Relaxed structures: Cs2MoCl6

One point defect at a time was put into Cs2MoCl6: Mo vacancy; Cl interstitial; Cs interstitial. The perfect cell has 36 atoms. Its lattice was held, and the atoms relaxed.

A neutral Mo vacancy in Cs2MoCl6 (Fm-3m), 36-atom cell, spin-polarized, relaxed in PBE:
{"group": "Pm-3m", "cell": {"a": 10.608}, "sites": [["Cl", "6e", 0, 0, 0.2928], ["Cl", "6f", 0.2218, 0.5, 0.5], ["Cl", "12h", 0, 0.2791, 0.5], ["Cs", "8g", 0.2203, 0.2203, 0.2203], ["Mo", "3c", 0, 0.5, 0.5]]}

A neutral Cl interstitial in Cs2MoCl6 (Fm-3m), 36-atom cell, spin-polarized, relaxed in PBE:
{"group": "Amm2", "cell": {"a": 10.608, "b": 15.002, "c": 15.002}, "sites": [["Cl", "2b", 0.5, 0, 0.3766], ["Cl", "4c", 0.2232, 0, 0.5058], ["Cl", "4c", 0.2263, 0, 0.0041], ["Cl", "4d", 0, 0.1134, 0.8904], ["Cl", "4d", 0, 0.1136, 0.3911], ["Cl", "4d", 0, 0.1136, 0.1172], ["Cl", "4d", 0, 0.1141, 0.6175], ["Cl", "4e", 0.5, 0.1093, 0.8498], ["Cl", "4e", 0.5, 0.1323, 0.631], ["Cl", "4e", 0.5, 0.1408, 0.152], ["Cl", "4e", 0.5, 0.1812, 0.3803], ["Cl", "8f", 0.2732, 0.2398, 0.7511], ["Cs", "4c", 0.2394, 0, 0.2509], ["Cs", "4c", 0.2401, 0, 0.7499], ["Cs", "8f", 0.24, 0.246, 0.007], ["Mo", "2a", 0, 0, 0.0033], ["Mo", "2a", 0, 0, 0.5046], ["Mo", "4e", 0.5, 0.2352, 0.7517]]}

A neutral Cs interstitial in Cs2MoCl6 (Fm-3m), 36-atom cell, spin-polarized, relaxed in PBE:
37
Lattice="0 -10.6079 0 -10.6079 0 0 0 0 -10.6079" pbc="T T T"
Cs -2.602 -7.823 -8.288
Cs -2.521 -2.643 -8.294
Cl -0.01 -10.596 -8.194
Cl -5.423 -5.4 -8.205
Cs -8.217 -2.679 -8.168
Cs -8.106 -7.972 -8.096
Cl -5.115 -10.392 -7.687
Cl -0.098 -5.312 -7.727
Mo -5.023 -10.286 -5.304
Cl -2.98 -9.136 -5.304
Cl -6.168 -8.189 -5.304
Cl -10.536 -7.714 -5.304
Cl -2.494 -5.499 -5.304
Cl -8.335 -5.27 -5.304
Mo -0.114 -5.343 -5.304
Cs -5.434 -4.166 -5.304
Cl -0.16 -2.949 -5.304
Cl -3.582 -1.627 -5.304
Cl -7.081 -1.001 -5.304
Cl -5.115 -10.392 -2.921
Cl -0.098 -5.312 -2.881
Cs -8.106 -7.972 -2.512
Cl -0.01 -10.596 -2.414
Cl -5.423 -5.4 -2.403
Cs -8.217 -2.679 -2.44
Cs -2.602 -7.823 -2.319
Cs -2.521 -2.643 -2.314
Mo -10.604 -10.577 0
Cl -2.416 -10.575 0
Cl -10.587 -8.162 0
Cl -5.397 -7.746 0
Cl -7.848 -5.344 0
Mo -5.438 -5.344 0
Cl -3.005 -5.26 0
Cl -5.452 -2.922 0
Cl -0.004 -2.416 0
Cl -8.19 -0.007 0
